Relaxed structures: In3Te4

In In3Te4, one Te atom in 16 (3-fold site) was replaced by B, S or Cl. All runs used one cell of 28 atoms, in which the atoms and the lattice relaxed.

In3Te4 (R-3m), relaxed in LDA (CP2K):
{"group": "R-3m", "cell": {"a": 4.258, "c": 39.41}, "sites": [["In", "3a", 0, 0, 0], ["In", "6c", 0, 0, 0.4275], ["Te", "6c", 0, 0, 0.1314], ["Te", "6c", 0, 0, 0.2895]]}

B substituting for Te (3-fold site) in In3Te4 (R-3m), 1 in 16, relaxed in r2SCAN+D3(BJ) (our DFT code):
{"group": "R3m", "cell": {"a": 8.521, "c": 40.91}, "sites": [["B", "3a", 0, 0, 0.1048], ["In", "3a", 0, 0, 0.4231], ["In", "3a", 0, 0, 0.5703], ["In", "3a", 0, 0, 0.9987], ["In", "9b", 0.1676, 0.3352, 0.9084], ["In", "9b", 0.1698, 0.3395, 0.3347], ["In", "9b", 0.1795, 0.359, 0.7685], ["Te", "3a", 0, 0, 0.2907], ["Te", "3a", 0, 0, 0.7104], ["Te", "3a", 0, 0, 0.8727], ["Te", "9b", 0.0035, 0.5017, 0.29], ["Te", "9b", 0.0083, 0.5042, 0.8708], ["Te", "9b", 0.0089, 0.5044, 0.1294], ["Te", "9b", 0.167, 0.3339, 0.0412]]}

B substituting for Te (3-fold site) in In3Te4 (R-3m), 1 in 16, relaxed in rVV10 (our DFT code):
{"group": "R3m", "cell": {"a": 8.75, "c": 40.174}, "sites": [["B", "3a", 0, 0, 0.1093], ["In", "3a", 0, 0, 0.4255], ["In", "3a", 0, 0, 0.5659], ["In", "3a", 0, 0, 0.9977], ["In", "9b", 0.1676, 0.3353, 0.9062], ["In", "9b", 0.1705, 0.3411, 0.3355], ["In", "9b", 0.1813, 0.3626, 0.7714], ["Te", "3a", 0, 0, 0.2901], ["Te", "3a", 0, 0, 0.7129], ["Te", "3a", 0, 0, 0.8686], ["Te", "9b", 0.0035, 0.5018, 0.7096], ["Te", "9b", 0.007, 0.5035, 0.288], ["Te", "9b", 0.0076, 0.5038, 0.1332], ["Te", "9b", 0.0147, 0.5074, 0.8661]]}

B substituting for Te (3-fold site) in In3Te4 (R-3m), 1 in 16, relaxed in r2SCAN+rVV10 (our DFT code):
{"group": "R3m", "cell": {"a": 8.525, "c": 40.807}, "sites": [["B", "3a", 0, 0, 0.895], ["In", "3a", 0, 0, 0.0013], ["In", "3a", 0, 0, 0.43], ["In", "3a", 0, 0, 0.5767], ["In", "9b", 0.0018, 0.5009, 0.425], ["In", "9b", 0.0062, 0.5031, 0.9985], ["In", "9b", 0.0254, 0.5127, 0.5647], ["Te", "3a", 0, 0, 0.1276], ["Te", "3a", 0, 0, 0.2893], ["Te", "3a", 0, 0, 0.7094], ["Te", "9b", 0.0004, 0.5002, 0.292], ["Te", "9b", 0.1686, 0.3371, 0.0435], ["Te", "9b", 0.171, 0.3421, 0.4628], ["Te", "9b", 0.1712, 0.3423, 0.2036]]}

B substituting for Te (3-fold site) in In3Te4 (R-3m), 1 in 16, relaxed in HSE06+D3(BJ) (our DFT code):
{"group": "R3m", "cell": {"a": 8.424, "c": 39.053}, "sites": [["B", "3a", 0, 0, 0.108], ["In", "3a", 0, 0, 0.4245], ["In", "3a", 0, 0, 0.5659], ["In", "3a", 0, 0, 0.9974], ["In", "9b", 0.1675, 0.3351, 0.907], ["In", "9b", 0.1701, 0.3401, 0.3354], ["In", "9b", 0.1792, 0.3583, 0.7707], ["Te", "3a", 0, 0, 0.2905], ["Te", "3a", 0, 0, 0.7133], ["Te", "3a", 0, 0, 0.8696], ["Te", "9b", 0.0039, 0.502, 0.7092], ["Te", "9b", 0.0078, 0.5039, 0.2884], ["Te", "9b", 0.0098, 0.5049, 0.1326], ["Te", "9b", 0.0153, 0.5077, 0.8669]]}

S substituting for Te (3-fold site) in In3Te4 (R-3m), 1 in 16, relaxed in r2SCAN+D3(BJ) (our DFT code):
{"group": "R3m", "cell": {"a": 8.513, "c": 40.678}, "sites": [["In", "3a", 0, 0, 0.4255], ["In", "3a", 0, 0, 0.5721], ["In", "3a", 0, 0, 0.9995], ["In", "9b", 0.1671, 0.3342, 0.9076], ["In", "9b", 0.169, 0.338, 0.334], ["In", "9b", 0.1743, 0.3487, 0.7611], ["S", "3a", 0, 0, 0.1213], ["Te", "3a", 0, 0, 0.2916], ["Te", "3a", 0, 0, 0.7103], ["Te", "3a", 0, 0, 0.8718], ["Te", "9b", 0.0014, 0.5007, 0.1288], ["Te", "9b", 0.0015, 0.5008, 0.2903], ["Te", "9b", 0.0019, 0.5009, 0.71], ["Te", "9b", 0.0043, 0.5022, 0.8709]]}

S substituting for Te (3-fold site) in In3Te4 (R-3m), 1 in 16, relaxed in rVV10 (our DFT code):
{"group": "R3m", "cell": {"a": 8.736, "c": 40.366}, "sites": [["In", "3a", 0, 0, 0.4274], ["In", "3a", 0, 0, 0.5687], ["In", "3a", 0, 0, 0.9989], ["In", "9b", 0.1671, 0.3342, 0.9054], ["In", "9b", 0.1695, 0.3391, 0.3342], ["In", "9b", 0.1756, 0.3512, 0.7638], ["S", "3a", 0, 0, 0.1255], ["Te", "3a", 0, 0, 0.2908], ["Te", "3a", 0, 0, 0.7118], ["Te", "3a", 0, 0, 0.8683], ["Te", "9b", 0.0023, 0.5011, 0.1324], ["Te", "9b", 0.003, 0.5015, 0.7112], ["Te", "9b", 0.0034, 0.5017, 0.2888], ["Te", "9b", 0.0065, 0.5033, 0.8671]]}

S substituting for Te (3-fold site) in In3Te4 (R-3m), 1 in 16, relaxed in r2SCAN+rVV10 (our DFT code):
{"group": "R3m", "cell": {"a": 8.516, "c": 40.66}, "sites": [["In", "3a", 0, 0, 0.4255], ["In", "3a", 0, 0, 0.5718], ["In", "3a", 0, 0, 0.9994], ["In", "9b", 0.1671, 0.3342, 0.9076], ["In", "9b", 0.169, 0.338, 0.334], ["In", "9b", 0.1743, 0.3486, 0.7611], ["S", "3a", 0, 0, 0.1215], ["Te", "3a", 0, 0, 0.2915], ["Te", "3a", 0, 0, 0.7104], ["Te", "3a", 0, 0, 0.8717], ["Te", "9b", 0.0016, 0.5008, 0.129], ["Te", "9b", 0.0018, 0.5009, 0.2902], ["Te", "9b", 0.0021, 0.501, 0.71], ["Te", "9b", 0.0046, 0.5023, 0.8707]]}

S substituting for Te (3-fold site) in In3Te4 (R-3m), 1 in 16, relaxed in HSE06+D3(BJ) (our DFT code):
{"group": "R3m", "cell": {"a": 8.403, "c": 39.246}, "sites": [["In", "3a", 0, 0, 0.4264], ["In", "3a", 0, 0, 0.5694], ["In", "3a", 0, 0, 0.9986], ["In", "9b", 0.1672, 0.3345, 0.9064], ["In", "9b", 0.1694, 0.3389, 0.3343], ["In", "9b", 0.1744, 0.3488, 0.763], ["S", "3a", 0, 0, 0.1243], ["Te", "3a", 0, 0, 0.2912], ["Te", "3a", 0, 0, 0.712], ["Te", "3a", 0, 0, 0.8693], ["Te", "9b", 0.0026, 0.5013, 0.1314], ["Te", "9b", 0.0035, 0.5017, 0.7107], ["Te", "9b", 0.004, 0.502, 0.2892], ["Te", "9b", 0.0071, 0.5035, 0.868]]}

Cl substituting for Te (3-fold site) in In3Te4 (R-3m), 1 in 16, relaxed in r2SCAN+D3(BJ) (our DFT code):
{"group": "R3m", "cell": {"a": 8.552, "c": 40.695}, "sites": [["Cl", "3a", 0, 0, 0.1203], ["In", "3a", 0, 0, 0.0003], ["In", "3a", 0, 0, 0.4262], ["In", "3a", 0, 0, 0.5732], ["In", "9b", 0.0013, 0.5007, 0.5747], ["In", "9b", 0.0019, 0.5009, 0.0002], ["In", "9b", 0.0105, 0.5053, 0.424], ["Te", "3a", 0, 0, 0.2914], ["Te", "3a", 0, 0, 0.7093], ["Te", "3a", 0, 0, 0.8721], ["Te", "9b", 0.0001, 0.5, 0.291], ["Te", "9b", 0.0004, 0.5002, 0.1294], ["Te", "9b", 0.0028, 0.5014, 0.7112], ["Te", "9b", 0.0038, 0.5019, 0.8718]]}

Cl substituting for Te (3-fold site) in In3Te4 (R-3m), 1 in 16, relaxed in rVV10 (our DFT code):
{"group": "R3m", "cell": {"a": 8.77, "c": 40.407}, "sites": [["Cl", "3a", 0, 0, 0.1244], ["In", "3a", 0, 0, 0.4284], ["In", "3a", 0, 0, 0.5697], ["In", "3a", 0, 0, 0.9998], ["In", "9b", 0.0006, 0.5003, 0.0003], ["In", "9b", 0.0012, 0.5006, 0.5724], ["In", "9b", 0.0085, 0.5043, 0.427], ["Te", "3a", 0, 0, 0.2906], ["Te", "3a", 0, 0, 0.7109], ["Te", "3a", 0, 0, 0.8684], ["Te", "9b", 0.0017, 0.5009, 0.2894], ["Te", "9b", 0.0022, 0.5011, 0.1334], ["Te", "9b", 0.0035, 0.5018, 0.7123], ["Te", "9b", 0.0062, 0.5031, 0.8678]]}

Cl substituting for Te (3-fold site) in In3Te4 (R-3m), 1 in 16, relaxed in r2SCAN+rVV10 (our DFT code):
{"group": "R3m", "cell": {"a": 8.553, "c": 40.664}, "sites": [["Cl", "3a", 0, 0, 0.8795], ["In", "3a", 0, 0, 0.4271], ["In", "3a", 0, 0, 0.5737], ["In", "3a", 0, 0, 0.9997], ["In", "9b", 0.1674, 0.3347, 0.7587], ["In", "9b", 0.1675, 0.3351, 0.3331], ["In", "9b", 0.1719, 0.3437, 0.9091], ["Te", "3a", 0, 0, 0.1281], ["Te", "3a", 0, 0, 0.2906], ["Te", "3a", 0, 0, 0.7086], ["Te", "9b", 0.1668, 0.3336, 0.0424], ["Te", "9b", 0.167, 0.334, 0.2037], ["Te", "9b", 0.1681, 0.3363, 0.6221], ["Te", "9b", 0.1687, 0.3375, 0.4617]]}

Cl substituting for Te (3-fold site) in In3Te4 (R-3m), 1 in 16, relaxed in HSE06+D3(BJ) (our DFT code):
{"group": "R3m", "cell": {"a": 8.437, "c": 39.332}, "sites": [["Cl", "3a", 0, 0, 0.8769], ["In", "3a", 0, 0, 0.0002], ["In", "3a", 0, 0, 0.4292], ["In", "3a", 0, 0, 0.5729], ["In", "9b", 0.1674, 0.3348, 0.7599], ["In", "9b", 0.1675, 0.335, 0.333], ["In", "9b", 0.1718, 0.3435, 0.9073], ["Te", "3a", 0, 0, 0.1304], ["Te", "3a", 0, 0, 0.2897], ["Te", "3a", 0, 0, 0.7093], ["Te", "9b", 0.1675, 0.335, 0.0434], ["Te", "9b", 0.1676, 0.3352, 0.2012], ["Te", "9b", 0.1686, 0.3372, 0.6213], ["Te", "9b", 0.1697, 0.3395, 0.4643]]}

Cl substituting for Te (3-fold site) in In3Te4 (R-3m), 1 in 16, relaxed in LDA (CP2K):
{"group": "R3m", "cell": {"a": 8.485, "c": 39.396}, "sites": [["Cl", "3a", 0, 0, 0.1232], ["In", "3a", 0, 0, 0.4274], ["In", "3a", 0, 0, 0.5709], ["In", "3a", 0, 0, 0.9999], ["In", "9b", 0.0011, 0.5005, 0.0003], ["In", "9b", 0.0013, 0.5006, 0.5732], ["In", "9b", 0.0089, 0.5044, 0.4263], ["Te", "3a", 0, 0, 0.2907], ["Te", "3a", 0, 0, 0.7106], ["Te", "3a", 0, 0, 0.8689], ["Te", "9b", 0.0015, 0.5008, 0.2898], ["Te", "9b", 0.0024, 0.5012, 0.1328], ["Te", "9b", 0.0034, 0.5017, 0.7119], ["Te", "9b", 0.0055, 0.5027, 0.8685]]}
